Computed properties of PtAuNiGa (P4/mmm)

This crystal was derived from Pt2NiGa (I4/mmm) by making a 2 + 2 superlattice of Pt and Au (001) planes.

How was it computed?
Our DFT code relaxed the cell in PBEsol, with our DFT code's soft PAW datasets, plane waves to 420 eV, Gaussian smearing of 0.1 eV. That geometry also served for the hybrid HSE06 (our DFT code). A copy was also relaxed with the machine-learned potential SevenNet-l3i5.

Computing times, on virtual CPUs of a shared AMD EPYC server
Method | k-points | One run
PBEsol (our DFT code) | 8×8×2 | 78 s on 1 CPU
r2SCAN (GPAW) | 8×8×2 | not given
rMGGAC (VASP) | 8×8×2 | not given
HSE06 (our DFT code) | 8×8×2 | 87 s on 8 CPUs
HSE03 (our DFT code) | 8×8×2 | 84 s on 8 CPUs
SevenNet-l3i5 | n/a | under 1 s on 1 CPU
One run is the wall time to compute the 16-atom cell from scratch, at fixed geometry with those k-points, plus any analysis of its bands, orbitals and charges, which differs between methods.

The properties listed below are for a state with no moment on Ni. HSE06 tends to make a metal's bands too wide and its moments too large, so a GGA is often nearer to measurement. The density of states is a broadened average over interpolated bands, and can be 20% or more from the value at the Fermi level itself.

Where are the atoms?
The crystal is tetragonal (P4/mmm). Its primitive cell in extended XYZ format, in Å:
16
Lattice="0 -3.9474 0 -3.9474 0 0 0 0 -14.4781" pbc="T T T"
Ni 0 0 -0.11
Ni 0 0 -7.129
Ni -1.974 -1.974 -3.62
Ni -1.974 -1.974 -10.859
Ga -1.974 -1.974 -0.175
Ga -1.974 -1.974 -7.064
Ga 0 0 -3.62
Ga 0 0 -10.859
Au 0 -1.974 -12.735
Au -1.974 0 -8.982
Au -1.974 0 -12.735
Au 0 -1.974 -8.982
Pt 0 -1.974 -5.364
Pt -1.974 0 -1.875
Pt -1.974 0 -5.364
Pt 0 -1.974 -1.875

What does the calculation predict?
Property | PBEsol | HSE06 | SevenNet-l3i5
Formation energy (eV/atom) | −0.269 | n/a | −0.276
Volume per atom (Å³) | 14.10 | n/a | 15.05
Bulk modulus (GPa) | 195 | n/a | 158
Density of states within 0.4 eV of E_F (states/eV per atom) | 0.73 | 0.43 | n/a

It has no band gap in PBEsol, and the states at the Fermi level are mainly Ni d and Pt d. It has none in HSE06 or HSE03 either.

What is known of its stability?
At 0 K, PBEsol finds no imaginary vibration at the zone centre, though SevenNet-l3i5 finds it unstable, with imaginary vibration in a supercell of 64 atoms (down to 43i cm⁻¹).